Crystal record: CaCdF4 (C2/m)

The starting structure is that of CaF2 (Fm-3m), with 1/2 of the Ca replaced by Cd in one ordered arrangement.

How was it computed?
Structure relaxed by PBEsol in the program Quantum ESPRESSO. Also run on that structure: the hybrid HSE06@PBE (GPAW). Relaxed separately: the machine-learned potential SevenNet-l3i5.

Computing times, on virtual CPUs of a shared server
Method | k-points | One run
PBEsol (Quantum ESPRESSO) | 7×7×4 | 3.1 min on 8 CPUs
HSE06@PBE (GPAW) | 4×4×2 | not given
SevenNet-l3i5 | n/a | under 1 s on 1 CPU
One run is the wall time to compute the 12-atom cell from scratch, at fixed geometry with those k-points, plus any analysis of its bands, orbitals and charges, which differs between methods.

Where are the atoms?
{"space_group": "C2/m (No. 12)", "abc_angstrom": [12.682, 3.822, 6.634], "angles": [90, 100.13, 90], "sites": [["F", "4i", 0.1876, 0, 0.0627], ["F", "4i", 0.3126, 0, 0.437], ["F", "4i", 0.0624, 0, 0.6875], ["F", "4i", 0.5627, 0, 0.1876], ["Ca", "4i", 0.125, 0, 0.3752], ["Cd", "4i", 0.3749, 0, 0.1241]]}

Ca has 8 F at 2.34 to 2.35 Å; Cd has 8 F at 2.34 to 2.35 Å.

What is known of its stability?
At 0 K, SevenNet-l3i5 finds no imaginary vibration at the zone centre.

What does the calculation predict?
Property | Method and value
Band gap (eV) | PBEsol gives 4.24, HSE06@PBE gives 6.45
Formation energy (eV/atom) | PBEsol gives −3.066, SevenNet-l3i5 gives −3.106
Volume per atom (Å³) | PBEsol gives 13.19, SevenNet-l3i5 gives 13.92
Bulk modulus (GPa) | SevenNet-l3i5 gives 88
Harmonic-mean electron mass (m_e) | PBEsol gives 0.525

In PBEsol the gap is indirect; the valence edge is mainly F p.